Relaxed structures: ErPt2

In ErPt2, one Er atom in 8 was replaced by Zr or Ta. All runs used one cell of 24 atoms, in which the atoms and the lattice relaxed.

ErPt2 (Fd-3m), spin-polarized, not the ground state, relaxed in PBEsol (our DFT code):
{"group": "Fd-3m", "origin": 2, "cell": {"a": 7.581}, "sites": [["Er", "8a", 0.125, 0.125, 0.125], ["Pt", "16d", 0, 0, 0.5]]}

ErPt2 (Fd-3m), spin-polarized, not the ground state, relaxed in r2SCAN (VASP):
{"group": "Fd-3m", "origin": 2, "cell": {"a": 7.625}, "sites": [["Er", "8a", 0.125, 0.125, 0.125], ["Pt", "16d", 0, 0, 0.5]]}

ErPt2 (Fd-3m), spin-polarized, not the ground state, relaxed in HSE06 (our DFT code):
{"group": "Fd-3m", "origin": 2, "cell": {"a": 7.615}, "sites": [["Er", "8a", 0.125, 0.125, 0.125], ["Pt", "16d", 0, 0, 0.5]]}

Zr substituting for Er in ErPt2 (Fd-3m), 1 in 8, spin-polarized, not the ground state, relaxed in PBEsol (our DFT code):
{"group": "P-43m", "cell": {"a": 7.561}, "sites": [["Er", "3d", 0, 0, 0.5], ["Er", "4e", 0.2499, 0.2499, 0.7501], ["Pt", "4e", 0.1252, 0.1252, 0.1252], ["Pt", "12i", 0.1283, 0.3768, 0.3768], ["Zr", "1b", 0.5, 0.5, 0.5]]}

Zr substituting for Er in ErPt2 (Fd-3m), 1 in 8, spin-polarized, not the ground state, relaxed in r2SCAN (VASP):
{"group": "P-43m", "cell": {"a": 7.606}, "sites": [["Er", "3d", 0, 0, 0.5], ["Er", "4e", 0.2507, 0.2507, 0.7493], ["Pt", "4e", 0.1251, 0.1251, 0.1251], ["Pt", "12i", 0.1277, 0.3765, 0.3765], ["Zr", "1b", 0.5, 0.5, 0.5]]}

Zr substituting for Er in ErPt2 (Fd-3m), 1 in 8, spin-polarized, not the ground state, relaxed in HSE06 (our DFT code):
{"group": "P-43m", "cell": {"a": 7.594}, "sites": [["Er", "3d", 0, 0, 0.5], ["Er", "4e", 0.2511, 0.2511, 0.7489], ["Pt", "4e", 0.1252, 0.1252, 0.1252], ["Pt", "12i", 0.1276, 0.3764, 0.3764], ["Zr", "1b", 0.5, 0.5, 0.5]]}

Ta substituting for Er in ErPt2 (Fd-3m), 1 in 8, spin-polarized, not the ground state, relaxed in PBEsol (our DFT code):
{"group": "P-43m", "cell": {"a": 7.544}, "sites": [["Er", "3d", 0, 0, 0.5], ["Er", "4e", 0.252, 0.252, 0.748], ["Pt", "4e", 0.1252, 0.1252, 0.1252], ["Pt", "12i", 0.1303, 0.3777, 0.3777], ["Ta", "1b", 0.5, 0.5, 0.5]]}
